EuScZn4 (Pmmm)

EuScZn4 was derived from CaScZn4 (Pmmm) by replacing Ca by Eu.

How was it computed?
Structure relaxed by PBEsol in a DFT program. Relaxed separately: the hybrid HSE06.

Computing times, on virtual CPUs of a shared AMD EPYC server
Method | k-points | One run
PBEsol | 11×8×5 | 69 s on 1 CPU
r2SCAN | 11×8×5 | 81 s on 1 CPU
HSE06 | 9×7×4 | 60 s on 8 CPUs
One run is the wall time to compute the 6-atom cell from scratch, at fixed geometry with those k-points, plus any analysis of its bands, orbitals and charges, which differs between methods.

PBEsol: Without U the 4f levels lie too near the Fermi level. HSE06: An open 4f shell can settle in one of several states, which need not be the lowest. HSE06 tends to make a metal's bands too wide and its moments too large, so a GGA is often nearer to measurement. Bulk EuScZn4 was computed with parallel spins. At its relaxed geometry under PBEsol, the lower of two antiparallel starts ends within 15 meV per magnetic atom, so the true order is left open.

Where are the atoms?
data_EuScZn4
_symmetry_space_group_name_H-M 'Pmmm'
_symmetry_Int_Tables_number 47
_cell_length_a 3.193
_cell_length_b 4.419
_cell_length_c 7.8
_cell_angle_alpha 90
_cell_angle_beta 90
_cell_angle_gamma 90
loop_
_atom_site_label
_atom_site_fract_x
_atom_site_fract_y
_atom_site_fract_z
Eu1 0 0 0
Sc1 0 0.5 0.5
Zn1 0.5 0 0.3441
Zn2 0.5 0.5 0.1826

What does the calculation predict?
Property | Method and value
Formation energy (eV/atom) | PBEsol gives −0.308, HSE06 gives −0.249
Spin moment per atom (μB) | PBEsol gives 1.16, HSE06 gives 1.21
Volume per atom (Å³) | PBEsol gives 18.35, HSE06 gives 20.16
Bulk modulus (GPa) | PBEsol gives 63, HSE06 gives 50

It has no band gap in PBEsol. It has none in HSE06 either.

What is known of its stability?
At 0 K, PBEsol finds no imaginary vibration at the zone centre, though the machine-learned potential PET-OMat-S finds it unstable, with imaginary vibration in a supercell of 48 atoms (down to 34i cm⁻¹).